Relaxed structures: Cd3HgSe4

One point defect at a time was put into strained Cd3HgSe4: Cd-on-Hg antisite; Cd interstitial. The perfect cell has 32 atoms. Its lattice was held, and the atoms relaxed.

Cd3HgSe4 (Pm), under -1.2% of biaxial strain in the (100) plane ({0001} on the underlying hexagonal axes), relaxed in PBEsol (VASP):
{"group": "Pm", "cell": {"a": 7.141, "b": 4.26, "c": 7.368, "beta": 90.01}, "sites": [["Cd", "1a", 0.4985, 0, 0.8336], ["Cd", "1a", 0.996, 0, 0.1675], ["Cd", "1b", 0.497, 0.5, 0.3324], ["Hg", "1b", 0.9963, 0.5, 0.6667], ["Se", "1a", 0.129, 0, 0.8356], ["Se", "1a", 0.6273, 0, 0.167], ["Se", "1b", 0.1277, 0.5, 0.3311], ["Se", "1b", 0.6248, 0.5, 0.6661]]}

A neutral Cd-on-Hg antisite in Cd3HgSe4 (Pm), under -1.2% of biaxial strain in the (100) plane ({0001} on the underlying hexagonal axes), 32-atom cell, relaxed in PBEsol (VASP):
32
Lattice="0 -7.3685 -7.1415 0 -7.3674 7.1395 -8.5199 0.0006 7.1405" pbc="T T T"
Se -4.276 -8.588 -0.914
Se -0.002 -8.581 -0.923
Se -2.131 -4.929 -0.913
Hg -2.134 -9.823 0.026
Cd -4.262 -6.137 0.025
Hg -2.126 -2.455 0.027
Se -4.26 -13.505 2.659
Se -6.39 -9.827 2.658
Se -2.128 -9.825 2.679
Se -8.518 -6.137 2.66
Se -4.262 -6.137 2.66
Se 0 -6.137 2.66
Se -2.131 -2.457 2.68
Cd -6.39 -12.281 3.586
Cd -2.129 -12.287 3.589
Cd -8.516 -8.595 3.578
Cd -4.264 -8.595 3.578
Cd 0.001 -8.591 3.588
Cd -6.39 -4.917 3.596
Cd -2.131 -4.919 3.59
Cd -4.26 -1.223 3.589
Se -6.39 -12.294 6.223
Se -4.258 -8.581 6.217
Se -6.39 -4.914 6.233
Se -2.129 -4.929 6.228
Se -8.503 -1.22 6.227
Cd -8.518 -13.504 7.165
Hg -6.39 -9.823 7.167
Cd -8.518 -6.134 7.166
Cd -4.262 -6.134 7.166
Cd -6.39 -2.461 7.164
Se -6.39 -9.825 9.819
